Crystal record: C12H8N2Te4 (P-1)

This crystal was derived from C12H8N2O4 (P-1) by replacing O by Te.

How was it computed?
The geometry is from r2SCAN+D3(BJ) (our DFT code, 500 eV cutoff) under symmetry constraints. Values from the hybrid HSE06+D3(BJ) (our DFT code) follow a separate relaxation.

Computing times, on virtual CPUs of a shared AMD EPYC server
Method | k-points | One run
r2SCAN+D3(BJ) (our DFT code) | 9×5×3 | 2.1 min on 2 CPUs
mBEEF (VASP) | 9×5×3 | not given
r2SCAN+D3(BJ)-ATM (our DFT code) | 9×5×3 | 61 s on 2 CPUs
HSE06+D3(BJ) (our DFT code) | 9×5×3 | 1.9 min on 8 CPUs
One run is the wall time to compute the 26-atom cell from scratch, at fixed geometry with those k-points, plus any analysis of its bands, orbitals and charges, which differs between methods.

An atom moved by 1.3 Å as the cell relaxed, so its bonds may not be those that it was built with. The cell's proportions changed by 108% as it relaxed. The formation energy's elemental references include diamond-cubic C. HSE06+D3(BJ) (our DFT code): In tests on layered crystals, this functional made a layer's own lattice about 1% too small, and put the layers about 3% too close. HSE06+D3(BJ) tends to make a metal's bands too wide and its moments too large, so a GGA is often nearer to measurement. The density of states is a broadened average over interpolated bands, and can be 20% or more from the value at the Fermi level itself.

Where are the atoms?
The crystal is triclinic, P-1 (No. 2), with a = 3.506 Å, b = 9.113 Å, c = 10.746 Å, α = 80.7°, β = 83.3°, γ = 84.8°. Its sites are H 2i (0.483, 0.084, 0.8641), 2i (0.748, 0.116, 0.4543), 2i (0.826, 0.478, 0.1430), 2i (0.008, 0.367, 0.7046); C 2i (0.683, 0.183, 0.2018), 2i (0.800, 0.231, 0.4147), 2i (0.773, 0.280, 0.2831), 2i (0.158, 0.568, 0.7582), 2i (0.066, 0.482, 0.6743), 2i (0.048, 0.543, 0.5458); N 2i (0.116, 0.688, 0.5040); Te 2i (0.395, 0.039, 0.7224), 2i (0.686, 0.246, 0.0087).

What does the calculation predict?
Method | Formation energy (eV/atom) | Volume per atom (Å³) | Bulk modulus (GPa) | Density of states within 0.4 eV of E_F (states/eV per atom)
r2SCAN+D3(BJ) | 0.217 | 12.91 | 19 | 0.09
HSE06+D3(BJ) | 0.275 | 12.49 | n/a | 0.06

It has no band gap in r2SCAN+D3(BJ), and the states at the Fermi level are mainly Te p and C p. It has none in HSE06+D3(BJ) either.

What is known of its stability?
At 0 K, rVV10 in our DFT code finds no imaginary vibration at the zone centre. In r2SCAN+D3(BJ) it is unstable against its elements.